Hexagonal Zr3Pt3Ge2Si from first principles

This crystal was modelled from Hf3Ru3Ge2Si (P-62m) by replacing Hf by Zr, then replacing Ru by Pt.

Method
r2SCAN: meta-GGA DFT (our DFT code), gave the structure
HSE06: hybrid DFT (our DFT code), relaxed for itself
PBEsol: plane-wave DFT (our DFT code), relaxed for itself
MACE-MPA-0: machine-learned potential, relaxed for itself

Computing times, on virtual CPUs of a shared Intel Xeon server
Method | k-points | One run
r2SCAN (our DFT code) | 5×5×9 | 2.6 min on 1 CPU
r2SCAN (VASP) | 5×5×9 | not given
PBEsol (our DFT code) | 5×5×9 | 79 s on 1 CPU
v2-sregTM (VASP) | 5×5×9 | not given
r2SCAN+rVV10 (our DFT code) | 5×5×9 | 2.6 min on 1 CPU
HSE06 (our DFT code) | 5×5×9 | 4.3 min on 6 CPUs
MACE-MPA-0 | n/a | under 1 s on 1 CPU
One run is the wall time to compute the 9-atom cell from scratch, at fixed geometry with those k-points, plus any analysis of its bands, orbitals and charges, which differs between methods.

Properties
Property | Method and value
Formation energy (eV/atom) | r2SCAN gives −1.072, HSE06 gives −1.164, PBEsol gives −1.072, MACE-MPA-0 gives −0.963
Volume per atom (Å³) | r2SCAN gives 16.88, HSE06 gives 16.76, PBEsol gives 16.55, MACE-MPA-0 gives 17.15
Bulk modulus (GPa) | PBEsol gives 191, MACE-MPA-0 gives 163
Shear modulus (GPa) | PBEsol gives 83, MACE-MPA-0 gives 69
Debye temperature from elasticity (K) | PBEsol gives 351, MACE-MPA-0 gives 322
Highest TO phonon at Γ (cm⁻¹) | PBEsol gives 314, MACE-MPA-0 gives 272

It has no band gap in r2SCAN. It has none in HSE06 either.

Stability
At 0 K, PBEsol finds no imaginary vibration at the zone centre.

Structure
The crystal is hexagonal, P-62m (No. 189), with a = 6.702 Å, c = 3.905 Å. Its sites are Si 1a (0, 0, 0); Ge 2d (1/3, 2/3, 1/2); Pt 3g (0, 0.2513, 1/2); Zr 3f (0, 0.5889, 0).